Relaxed structures: AlBAs2

In AlBAs2, every Al atom was replaced by Ga or In. Each began in the structure of AlBAs2, and the atoms and the lattice relaxed within its symmetry.

GaBAs2 (Cm), relaxed in r2SCAN (VASP):
{"group": "Cm", "cell": {"a": 12.835, "b": 7.442, "c": 6.393, "beta": 109.04}, "sites": [["As", "2a", 0.1784, 0, 0.1471], ["As", "2a", 0.1861, 0.5, 0.1122], ["As", "2a", 0.4285, 0, 0.587], ["As", "2a", 0.4524, 0.5, 0.6503], ["As", "4b", 0.1782, 0.2279, 0.6046], ["As", "4b", 0.4483, 0.274, 0.1485], ["B", "2a", 0.0061, 0, 0.0158], ["B", "2a", 0.2409, 0, 0.4855], ["B", "4b", 0.0018, 0.2367, 0.5009], ["Ga", "2a", 0.252, 0.5, 0.5039], ["Ga", "2a", 0.4941, 0, 0.994], ["Ga", "4b", 0.2523, 0.2415, 0.9981]]}

GaBAs2 (Cm), relaxed in PBEsol (Quantum ESPRESSO):
{"group": "Cm", "cell": {"a": 12.797, "b": 7.421, "c": 6.377, "beta": 108.95}, "sites": [["As", "2a", 0.1782, 0, 0.1473], ["As", "2a", 0.1857, 0.5, 0.1104], ["As", "2a", 0.428, 0, 0.5852], ["As", "2a", 0.4529, 0.5, 0.6519], ["As", "4b", 0.1779, 0.2272, 0.6037], ["As", "4b", 0.4489, 0.2751, 0.1505], ["B", "2a", 0.0062, 0, 0.0154], ["B", "2a", 0.2415, 0, 0.4855], ["B", "4b", 0.0016, 0.237, 0.5023], ["Ga", "2a", 0.252, 0.5, 0.5033], ["Ga", "2a", 0.493, 0, 0.9934], ["Ga", "4b", 0.2528, 0.2407, 0.9974]]}

InBAs2 (Cm), unstable to distortion according to a learned potential, relaxed in r2SCAN (VASP):
{"group": "Cm", "cell": {"a": 13.381, "b": 7.9, "c": 6.612, "beta": 108.34}, "sites": [["As", "2a", 0.1746, 0, 0.1554], ["As", "2a", 0.1816, 0.5, 0.0994], ["As", "2a", 0.4181, 0, 0.5654], ["As", "2a", 0.4586, 0.5, 0.6616], ["As", "4b", 0.1741, 0.2155, 0.5955], ["As", "4b", 0.4561, 0.2882, 0.1639], ["B", "2a", 0.0107, 0, 0.0259], ["B", "2a", 0.2347, 0, 0.4797], ["B", "4b", 0.0063, 0.2158, 0.5022], ["In", "2a", 0.2507, 0.5, 0.5034], ["In", "2a", 0.4851, 0, 0.9853], ["In", "4b", 0.2565, 0.2376, 0.0004]]}

InBAs2 (Cm), unstable to distortion according to a learned potential, relaxed in PBEsol (Quantum ESPRESSO):
{"group": "Cm", "cell": {"a": 13.301, "b": 7.825, "c": 6.588, "beta": 108.09}, "sites": [["As", "2a", 0.1745, 0, 0.1548], ["As", "2a", 0.1802, 0.5, 0.097], ["As", "2a", 0.4195, 0, 0.5629], ["As", "2a", 0.4591, 0.5, 0.665], ["As", "4b", 0.1737, 0.2157, 0.5941], ["As", "4b", 0.4568, 0.289, 0.1676], ["B", "2a", 0.0106, 0, 0.0254], ["B", "2a", 0.2352, 0, 0.4788], ["B", "4b", 0.0053, 0.2202, 0.5058], ["In", "2a", 0.2515, 0.5, 0.5016], ["In", "2a", 0.4826, 0, 0.9841], ["In", "4b", 0.2577, 0.237, 0.9978]]}

GaBAs2 (Cm), held on the lattice of AlBAs2, relaxed in r2SCAN (VASP):
{"group": "Cm", "cell": {"a": 12.877, "b": 7.473, "c": 6.409, "beta": 108.87}, "sites": [["As", "2a", 0.1784, 0, 0.147], ["As", "2a", 0.1862, 0.5, 0.1123], ["As", "2a", 0.4285, 0, 0.5873], ["As", "2a", 0.4524, 0.5, 0.6501], ["As", "4b", 0.1782, 0.2279, 0.6047], ["As", "4b", 0.4483, 0.274, 0.1484], ["B", "2a", 0.0062, 0, 0.016], ["B", "2a", 0.2406, 0, 0.4853], ["B", "4b", 0.0019, 0.2365, 0.5006], ["Ga", "2a", 0.252, 0.5, 0.5038], ["Ga", "2a", 0.4944, 0, 0.9943], ["Ga", "4b", 0.2523, 0.2416, 0.9982]]}

GaBAs2 (Cm), held on the lattice of AlBAs2, relaxed in PBEsol (Quantum ESPRESSO):
{"group": "Cm", "cell": {"a": 12.838, "b": 7.452, "c": 6.392, "beta": 108.76}, "sites": [["As", "2a", 0.1782, 0, 0.1472], ["As", "2a", 0.1858, 0.5, 0.1108], ["As", "2a", 0.428, 0, 0.5854], ["As", "2a", 0.4529, 0.5, 0.6517], ["As", "4b", 0.1778, 0.2272, 0.6037], ["As", "4b", 0.4488, 0.275, 0.1503], ["B", "2a", 0.0063, 0, 0.0156], ["B", "2a", 0.2412, 0, 0.4853], ["B", "4b", 0.0016, 0.2368, 0.5019], ["Ga", "2a", 0.252, 0.5, 0.5034], ["Ga", "2a", 0.4934, 0, 0.9936], ["Ga", "4b", 0.2528, 0.2409, 0.9975]]}
